Computed properties of KBa2AgBr6 (R3)

KBa2AgBr6 was derived from NaCa2AgBr6 (R3) by replacing Ca by Ba, then replacing Na by K.

How was it computed?
Our DFT code relaxed the cell in r2SCAN, with our DFT code's soft PAW datasets, plane waves to 500 eV, Gaussian smearing of 0.02 eV. That geometry also served for the hybrid HSE06 (VASP). A copy was also relaxed with PBEsol (our DFT code).

Computing times, on virtual CPUs of a shared Intel Xeon server
Method | k-points | One run
r2SCAN (our DFT code) | 4×4×4 | 2.9 min on 1 CPU
PBEsol (our DFT code) | 4×4×4 | 92 s on 1 CPU
mBEEF (VASP) | 4×4×4 | not given
r2SCAN+SOC (our DFT code) | 4×4×4 | 1.8 min on 4 CPUs
DD-RSH-CAM (VASP) | 2×2×2 | not given
HSE06 (VASP) | 2×2×2 | not given
One run is the wall time to compute the 10-atom cell from scratch, at fixed geometry with those k-points, plus any analysis of its bands, orbitals and charges, which differs between methods. One run of DD-RSH-CAM (VASP) leaves out the run for its permittivity.

The formation energy's elemental references include the Br2 molecule.

Where are the atoms?
Trigonal, R3 (No. 146, hexagonal axes), with a = 7.966 Å, c = 20.942 Å
K 3a (0, 0, 0.9983)
Ba 3a (0, 0, 0.2026), 3a (0, 0, 0.7072)
Br 9b (0.0393, 0.3329, 0.1015), 9b (0.0431, 0.6558, 0.2625)
Ag 3a (0, 0, 0.5037)

K has 6 Br at 3.16 to 3.31 Å; Ba has 6 Br at 3.19 to 3.28 Å; Ag has 6 Br at 2.90 to 2.98 Å.

What is known of its stability?
At 0 K, r2SCAN finds no imaginary vibration at the zone centre.

What does the calculation predict?
Property | Method and value
Band gap (eV) | r2SCAN gives 3.75, HSE06 gives 4.54, PBEsol gives 3.07
Formation energy (eV/atom) | r2SCAN gives −2.051, PBEsol gives −1.811
Volume per atom (Å³) | r2SCAN gives 38.37, PBEsol gives 36.68
Mean static permittivity | r2SCAN gives 6.7, PBEsol gives 7.1
Bulk modulus (GPa) | PBEsol gives 19
Harmonic-mean electron mass (m_e) | r2SCAN gives 0.421, PBEsol gives 0.385

In r2SCAN the gap is nearly direct; the valence edge is mainly Br p and Ag d. The hybrid DD-RSH-CAM in the program VASP disagrees on the band gap, giving 6.44 eV.